Relaxed structures: CrI2

A uniaxial stress strained CrI2 along [100]. Positive strain is tensile. The atoms and the rest of the lattice relaxed, so that the only stress is the imposed one.

CrI2 (P21), spin-polarized, relaxed in PBE+D3(BJ) (GPAW):
{"group": "P2_1", "cell": {"a": 3.868, "b": 13.306, "c": 4.124, "beta": 117.38}, "sites": [["Cr", "2a", 0.1621, 0.8735, 0.322], ["I", "2a", 0.2002, 0.2501, 0.4014], ["I", "2a", 0.4753, 0.4974, 0.9531]]}

CrI2 (P21), -1% uniaxial strain along [100], spin-polarized, relaxed in PBE+D3(BJ) (GPAW):
{"group": "P2_1", "cell": {"a": 3.83, "b": 13.338, "c": 4.126, "beta": 117.08}, "sites": [["Cr", "2a", 0.1614, 0.8735, 0.3202], ["I", "2a", 0.2004, 0.2498, 0.4021], ["I", "2a", 0.4767, 0.4977, 0.9565]]}

CrI2 (P21), -2% uniaxial strain along [100], spin-polarized, relaxed in PBE+D3(BJ) (GPAW):
{"group": "P2_1", "cell": {"a": 3.791, "b": 13.369, "c": 4.128, "beta": 116.79}, "sites": [["Cr", "2a", 0.1606, 0.8736, 0.3186], ["I", "2a", 0.2006, 0.2495, 0.4025], ["I", "2a", 0.4784, 0.4979, 0.96]]}

CrI2 (P21), -3% uniaxial strain along [100], spin-polarized, relaxed in PBE+D3(BJ) (GPAW):
{"group": "P2_1", "cell": {"a": 3.752, "b": 13.406, "c": 4.13, "beta": 116.49}, "sites": [["Cr", "2a", 0.1599, 0.3736, 0.317], ["I", "2a", 0.2008, 0.7493, 0.4029], ["I", "2a", 0.48, 0.9981, 0.9633]]}

CrI2 (P21), -3% uniaxial strain along [100], other dimensions held, spin-polarized, relaxed in PBE+D3(BJ) (GPAW):
{"group": "P2_1", "cell": {"a": 3.752, "b": 13.306, "c": 4.098, "beta": 116.67}, "sites": [["Cr", "2a", 0.159, 0.3735, 0.3146], ["I", "2a", 0.2003, 0.7485, 0.4025], ["I", "2a", 0.4812, 0.999, 0.9666]]}
